Relaxed structures: La2SO6

Films of La2SO6 with (001) faces were cut to different thicknesses. Each has the bulk's composition, and bare surfaces. Indices refer to the conventional cell of the ordered crystal (C2/c). The in-plane lattice was held at the bulk's, and all atoms relaxed.

La2SO6 (C2/c), relaxed in PBEsol (VASP):
{"group": "C2/c", "cell": {"a": 14.302, "b": 4.253, "c": 8.314, "beta": 107.02}, "sites": [["La", "8f", 0.1673, 0.494, 0.5836], ["O", "8f", 0.001, 0.2623, 0.8959], ["O", "8f", 0.0898, 0.138, 0.2936], ["O", "8f", 0.2472, 0.013, 0.1235], ["S", "4e", 0, 0.0564, 0.75]]}

The (001) surface of La2SO6 (C2/c), 4.0 Å film, relaxed in PBEsol (VASP):
9
Lattice="7.4604 0.0001 0 -1.2125 4.0769 0 0 0 15.645" pbc="T T F"
O 6.461 3.174 6.726
O 2.817 0.659 6.868
La 1.33 2.425 6.853
O 5.634 0.244 7.241
S 5.69 3.82 7.823
O 0.23 0.856 8.404
La 3.855 0.957 8.792
O 2.363 2.742 8.777
O 5.397 2.857 8.919

The (001) surface of La2SO6 (C2/c), 7.9 Å film, relaxed in PBEsol (VASP):
18
Lattice="7.4604 0.0001 0 -1.2125 4.0769 0 0 0 19.6199" pbc="T T F"
O 6.364 3.195 6.575
La 1.377 2.653 6.769
O 2.766 0.862 6.926
O 4.222 3.967 7.451
S 5.645 3.731 7.76
O 0.089 0.9 8.198
O 5.718 2.76 8.901
O 1.951 2.851 8.897
La 3.658 1.132 9.08
La 0.257 2.251 10.54
O 1.965 0.532 10.723
O 5.658 0.624 10.719
O 3.827 2.483 11.422
S 4.518 3.729 11.86
O 5.942 3.494 12.169
O 1.149 2.522 12.694
La 2.539 0.73 12.851
O 5.012 0.188 13.045

The (001) surface of La2SO6 (C2/c), 11.9 Å film, relaxed in PBEsol (VASP):
27
Lattice="7.4604 0.0001 0 -1.2125 4.0769 0 0 0 23.5948" pbc="T T F"
O 6.377 3.162 6.573
La 1.388 2.621 6.745
O 2.773 0.828 6.925
O 4.237 3.951 7.442
S 5.655 3.701 7.757
O 0.111 0.866 8.193
O 5.718 2.725 8.895
O 1.966 2.824 8.872
La 3.635 1.09 9.096
La 0.313 2.252 10.508
O 5.721 0.605 10.634
O 1.966 0.496 10.766
O 3.547 2.621 11.457
S 4.441 3.751 11.797
O 5.807 3.293 12.138
O 0.832 2.378 12.829
O 5.088 0.417 12.961
La 2.469 0.675 13.086
La 6.57 1.963 14.499
O 0.772 0.25 14.723
O 3.932 2.194 14.7
O 2.183 3.701 15.402
S 3.451 3.046 15.838
O 4.503 4.03 16.153
O -0.025 2.214 16.67
La 1.368 0.396 16.849
O 3.141 2.199 17.022

The (001) surface of La2SO6 (C2/c), 15.9 Å film, relaxed in PBEsol (VASP):
36
Lattice="7.4604 0.0001 0 -1.2125 4.0769 0 0 0 27.5697" pbc="T T F"
O 6.374 3.195 6.564
La 1.387 2.657 6.739
O 2.769 0.864 6.924
O 4.231 3.986 7.43
S 5.648 3.734 7.746
O 0.106 0.898 8.185
O 5.708 2.758 8.885
O 1.959 2.859 8.869
La 3.627 1.123 9.1
La 0.3 2.284 10.492
O 5.71 0.639 10.63
O 1.951 0.528 10.767
O 3.542 2.651 11.453
S 4.428 3.785 11.796
O 5.798 3.336 12.138
O 0.827 2.408 12.808
O 5.068 0.452 12.956
La 2.429 0.696 13.098
La 6.615 1.993 14.472
O 3.976 2.238 14.614
O 0.757 0.281 14.762
O 2.033 3.43 15.432
S 3.403 2.982 15.773
O 5.502 0.039 16.117
O -0.367 2.162 16.802
O 3.334 2.051 16.939
La 1.283 0.406 17.078
La 5.417 1.567 18.469
O 5.872 3.908 18.701
O 2.123 4.009 18.685
O 1.477 1.791 19.385
S 2.183 3.032 19.824
O 3.6 2.781 20.14
O 6.275 1.826 20.646
La 0.196 0.032 20.83
O 1.458 3.572 21.006
